Crystal record: AsAuF6 (Fm-3m)

AsAuF6 was derived from SbAuF6 (Fm-3m) by replacing Sb by As.

VASP relaxed the cell in r2SCAN, with PBE PAW potentials (F, As, Au), a 520 eV cutoff, Gaussian smearing of 0.1 eV. That geometry also served for the hybrid HSE06 (VASP). A copy was also relaxed with PBEsol (GPAW) and the machine-learned potential SevenNet-l3i5.

Computing times, on virtual CPUs of a shared AMD EPYC server
Method | k-points | One run
r2SCAN (VASP) | 8×8×8 | not given
r2SCAN (GPAW) | 8×8×8 | 4.8 min on 4 CPUs
PBEsol (GPAW) | 8×8×8 | 2.4 min on 2 CPUs
HSE06 (VASP) | 5×5×5 | not given
SevenNet-l3i5 | n/a | under 1 s on 1 CPU
One run is the wall time to compute the 8-atom cell from scratch, at fixed geometry with those k-points, plus any analysis of its bands, orbitals and charges, which differs between methods.

A machine-learned potential finds that this structure, once disturbed, distorts and gains at least 32 meV per atom.

Property | r2SCAN | HSE06 | PBEsol | SevenNet-l3i5
Band gap (eV) | 0.80 | 2.18 | 0.11 | n/a
Formation energy (eV/atom) | −1.776 | n/a | −1.575 | −1.666
Volume per atom (Å³) | 18.63 | n/a | 18.51 | 19.41
Harmonic-mean electron mass (m_e) | 0.509 | n/a | n/a | n/a

In r2SCAN the gap is direct; the valence edge is mainly Au d; the conduction edge is mainly Au s and As s.

At 0 K, SevenNet-l3i5 finds it unstable against strain.

The crystal is cubic (Fm-3m). Its primitive cell in extended XYZ format, in Å:
8
Lattice="0 4.2079 4.2079 4.2079 0 4.2079 4.2079 4.2079 0" pbc="T T T"
F 2.454 4.208 4.208
F 5.962 4.208 4.208
F 4.208 2.454 4.208
F 4.208 5.962 4.208
F 4.208 4.208 2.454
F 4.208 4.208 5.962
As 4.208 4.208 4.208
Au 0 0 0

As has 6 F at 1.75 Å; Au has 6 F at 2.45 Å.